Computed properties of In2Ga4AlN7 (Imm2)

In2Ga4AlN7 was built from In2Ga4AlP7 (Imm2; itself made from GaP by substitution) by replacing P by N.

How was it computed?
PBEsol: plane-wave DFT (VASP), gave the structure
PET-OMat-S+D3(BJ): machine-learned potential, relaxed for itself

Computing times, on virtual CPUs of a shared server
Method | k-points | One run
PBEsol (VASP) | 7×7×7 | 2.4 min on 4 CPUs
PET-OMat-S+D3(BJ) | n/a | under 1 s on 1 CPU
One run is the wall time to compute the 14-atom cell from scratch, at fixed geometry with those k-points, plus any analysis of its bands, orbitals and charges, which differs between methods.

Where are the atoms?
data_In2Ga4AlN7
_symmetry_space_group_name_H-M 'Imm2'
_symmetry_Int_Tables_number 44
_cell_length_a 3.257
_cell_length_b 3.258
_cell_length_c 32.474
_cell_angle_alpha 90
_cell_angle_beta 90
_cell_angle_gamma 90
loop_
_atom_site_label
_atom_site_fract_x
_atom_site_fract_y
_atom_site_fract_z
Al1 0 0 0.8665
N1 0 0.5 0.1001
N2 0.5 0 0.1671
N3 0 0.5 0.2513
N4 0.5 0 0.3357
N5 0 0.5 0.3977
N6 0.5 0 0.4654
N7 0.5 0 0.0327
Ga1 0 0 0.9991
Ga2 0 0 0.5664
Ga3 0 0 0.1338
Ga4 0 0 0.4316
In1 0 0 0.7094
In2 0 0 0.2932

What does the calculation predict?
Band gap (eV): PBEsol gives 0.81
Formation energy (eV/atom): PBEsol gives −0.537, PET-OMat-S+D3(BJ) gives −0.544
Volume per atom (Å³): PBEsol gives 12.31, PET-OMat-S+D3(BJ) gives 12.45
Bulk modulus (GPa): PET-OMat-S+D3(BJ) gives 162
Harmonic-mean electron mass (m_e): PBEsol gives 0.127
Harmonic-mean hole mass (m_e): PBEsol gives 0.37

In PBEsol the gap is direct; the valence edge is mainly N p.

What is known of its stability?
At 0 K, PET-OMat-S+D3(BJ) finds no imaginary vibration in a supercell of 56 atoms.